Relaxed structures: Pd3Cd

In Pd3Cd, a fraction x of the Cd atoms was replaced by Al. Every composition used one cell of 16 atoms with 4 of these sites, and the atoms and the lattice relaxed.

Pd3Cd (Pm-3m), relaxed in mBEEF (VASP):
{"group": "Pm-3m", "cell": {"a": 3.984}, "sites": [["Cd", "1a", 0, 0, 0], ["Pd", "3c", 0, 0.5, 0.5]]}

Pd12AlCd3 (Im-3m), relaxed in PBEsol (VASP):
{"group": "Im-3m", "cell": {"a": 7.865}, "sites": [["Al", "2a", 0, 0, 0], ["Cd", "6b", 0, 0, 0.5], ["Pd", "24h", 0, 0.2462, 0.2462]]}

Pd12AlCd3 (Im-3m), relaxed in mBEEF (VASP):
{"group": "Im-3m", "cell": {"a": 7.903}, "sites": [["Al", "2a", 0, 0, 0], ["Cd", "6b", 0, 0, 0.5], ["Pd", "24h", 0, 0.2452, 0.2452]]}

Pd6AlCd (P4/mmm), relaxed in r2SCAN (VASP):
{"group": "P4/mmm", "cell": {"a": 5.777, "c": 3.665}, "sites": [["Al", "1c", 0.5, 0.5, 0], ["Cd", "1a", 0, 0, 0], ["Pd", "2f", 0, 0.5, 0], ["Pd", "4k", 0.2613, 0.2613, 0.5]]}

Pd6AlCd (P4/mmm), relaxed in PBEsol (VASP):
{"group": "P4/mmm", "cell": {"a": 5.601, "c": 3.799}, "sites": [["Al", "1c", 0.5, 0.5, 0], ["Cd", "1a", 0, 0, 0], ["Pd", "2f", 0, 0.5, 0], ["Pd", "4k", 0.2586, 0.2586, 0.5]]}

Pd6AlCd (P4/mmm), relaxed in mBEEF (VASP):
{"group": "P4/mmm", "cell": {"a": 5.78, "c": 3.607}, "sites": [["Al", "1c", 0.5, 0.5, 0], ["Cd", "1a", 0, 0, 0], ["Pd", "2f", 0, 0.5, 0], ["Pd", "4k", 0.263, 0.263, 0.5]]}

Pd12Al3Cd (Im-3m), unstable to distortion according to a learned potential, relaxed in PBEsol (VASP):
{"group": "Im-3m", "cell": {"a": 7.754}, "sites": [["Al", "6b", 0, 0, 0.5], ["Cd", "2a", 0, 0, 0], ["Pd", "24h", 0, 0.2537, 0.2537]]}

Pd12Al3Cd (Im-3m), unstable to distortion according to a learned potential, relaxed in mBEEF (VASP):
{"group": "Im-3m", "cell": {"a": 7.762}, "sites": [["Al", "6b", 0, 0, 0.5], ["Cd", "2a", 0, 0, 0], ["Pd", "24h", 0, 0.2544, 0.2544]]}

Pd3Al (Pm-3m), relaxed in mBEEF (VASP):
{"group": "Pm-3m", "cell": {"a": 3.845}, "sites": [["Al", "1a", 0, 0, 0], ["Pd", "3c", 0, 0.5, 0.5]]}
